Relaxed structures: Ir3Co

The outermost plane of Co on both faces of a (100) film of Ir3Co was replaced by Fe, Ni or Rh. The film has 16 atoms in its cell. They relaxed, at the in-plane lattice that an earlier step gave it.

A (100) film of Ir3Co, about 8 Å thick, spin-polarized, relaxed in PBEsol:
16
Lattice="3.7453 0 0 0 7.5127 0 0 0 18.618" pbc="T T F"
Ir 1.873 0 6.601
Ir 0 1.845 6.556
Co 1.873 3.756 6.595
Ir 0 5.668 6.556
Co 0 0 8.347
Ir 0 3.756 8.325
Ir 1.873 1.89 8.356
Ir 1.873 5.623 8.356
Ir 1.873 0 10.293
Ir 0 1.866 10.262
Co 1.873 3.756 10.271
Ir 0 5.646 10.262
Co 0 0 12.023
Ir 0 3.756 12.017
Ir 1.873 1.912 12.062
Ir 1.873 5.601 12.062

A (100) film of Ir3Co, about 8 Å thick, spin-polarized, relaxed in r2SCAN (doubtful):
16
Lattice="3.7453 0 0 0 7.5127 0 0 0 18.618" pbc="T T F"
Ir 1.873 0 6.548
Ir 0 1.844 6.51
Co 1.873 3.756 6.477
Ir 0 5.669 6.51
Co 0 0 8.34
Ir 1.873 1.87 8.338
Ir 0 3.756 8.333
Ir 1.873 5.642 8.338
Ir 1.873 0 10.285
Ir 0 1.886 10.28
Co 1.873 3.756 10.278
Ir 0 5.627 10.28
Co 0 0 12.141
Ir 1.873 1.912 12.108
Ir 0 3.756 12.07
Ir 1.873 5.601 12.108

A (100) film of Ir3Co, about 8 Å thick, with Fe for the outermost Co, spin-polarized, relaxed in PBEsol:
16
Lattice="3.7453 0 0 0 7.5127 0 0 0 18.5051" pbc="T T F"
Ir 0 1.831 6.502
Fe 1.873 3.756 6.468
Ir 0 5.682 6.502
Ir 1.873 0 6.552
Co 0 0 8.303
Ir 1.873 1.892 8.307
Ir 0 3.756 8.264
Ir 1.873 5.621 8.307
Ir 1.873 0 10.241
Ir 0 1.864 10.199
Co 1.873 3.756 10.202
Ir 0 5.648 10.199
Fe 0 0 12.037
Ir 1.873 1.926 12.003
Ir 0 3.756 11.953
Ir 1.873 5.587 12.003

A (100) film of Ir3Co, about 8 Å thick, with Fe for the outermost Co, spin-polarized, relaxed in r2SCAN (doubtful):
16
Lattice="3.7453 0 0 0 7.5127 0 0 0 18.5051" pbc="T T F"
Fe 1.873 3.756 6.354
Ir 1.873 0 6.476
Ir 0 1.83 6.455
Ir 0 5.683 6.455
Ir 0 3.756 8.243
Co 0 0 8.305
Ir 1.873 1.87 8.288
Ir 1.873 5.643 8.288
Ir 0 1.886 10.217
Co 1.873 3.756 10.2
Ir 0 5.626 10.217
Ir 1.873 0 10.262
Ir 0 3.756 12.029
Ir 1.873 1.927 12.05
Ir 1.873 5.586 12.05
Fe 0 0 12.151

A (100) film of Ir3Co, about 8 Å thick, with Ni for the outermost Co, spin-polarized, relaxed in PBEsol:
16
Lattice="3.7453 0 0 0 7.5127 0 0 0 18.5051" pbc="T T F"
Ir 0 1.824 6.5
Ni 1.873 3.756 6.545
Ir 0 5.689 6.5
Ir 1.873 0 6.559
Co 0 0 8.312
Ir 1.873 1.885 8.311
Ir 0 3.756 8.281
Ir 1.873 5.628 8.311
Ir 1.873 0 10.224
Ir 0 1.871 10.194
Co 1.873 3.756 10.193
Ir 0 5.641 10.194
Ir 0 3.756 11.946
Ni 0 0 11.96
Ir 1.873 1.933 12.005
Ir 1.873 5.58 12.005

A (100) film of Ir3Co, about 8 Å thick, with Ni for the outermost Co, spin-polarized, relaxed in r2SCAN (doubtful):
16
Lattice="3.7453 0 0 0 7.5127 0 0 0 18.5051" pbc="T T F"
Ir 1.873 0 6.497
Ir 0 1.84 6.459
Ni 1.873 3.756 6.514
Ir 0 5.673 6.459
Co 0 0 8.289
Ir 1.873 1.875 8.285
Ir 0 3.756 8.264
Ir 1.873 5.638 8.285
Ir 1.873 0 10.242
Ir 0 1.881 10.22
Co 1.873 3.756 10.216
Ir 0 5.631 10.22
Ni 0 0 11.991
Ir 1.873 1.916 12.047
Ir 0 3.756 12.008
Ir 1.873 5.597 12.047

A (100) film of Ir3Co, about 8 Å thick, with Rh for the outermost Co, spin-polarized, relaxed in PBEsol:
16
Lattice="3.7453 0 0 0 7.5127 0 0 0 18.5051" pbc="T T F"
Rh 1.873 3.756 6.425
Ir 1.873 0 6.532
Ir 0 1.797 6.483
Ir 0 5.715 6.483
Co 0 0 8.313
Ir 1.873 1.877 8.309
Ir 0 3.756 8.272
Ir 1.873 5.636 8.309
Ir 1.873 0 10.233
Ir 0 1.879 10.196
Co 1.873 3.756 10.192
Ir 0 5.634 10.196
Ir 1.873 1.959 12.022
Ir 0 3.756 11.973
Ir 1.873 5.554 12.022
Rh 0 0 12.08

A (100) film of Ir3Co, about 8 Å thick, with Rh for the outermost Co, spin-polarized, relaxed in r2SCAN (doubtful):
16
Lattice="3.7453 0 0 0 7.5127 0 0 0 18.5051" pbc="T T F"
Ir 0 1.788 6.447
Rh 1.873 3.756 6.397
Ir 0 5.725 6.447
Ir 1.873 0 6.491
Ir 0 3.756 8.249
Co 0 0 8.302
Ir 1.873 1.873 8.297
Ir 1.873 5.639 8.297
Ir 0 1.883 10.208
Co 1.873 3.756 10.203
Ir 0 5.63 10.208
Ir 1.873 0 10.256
Ir 0 3.756 12.014
Rh 0 0 12.108
Ir 1.873 1.969 12.058
Ir 1.873 5.544 12.058
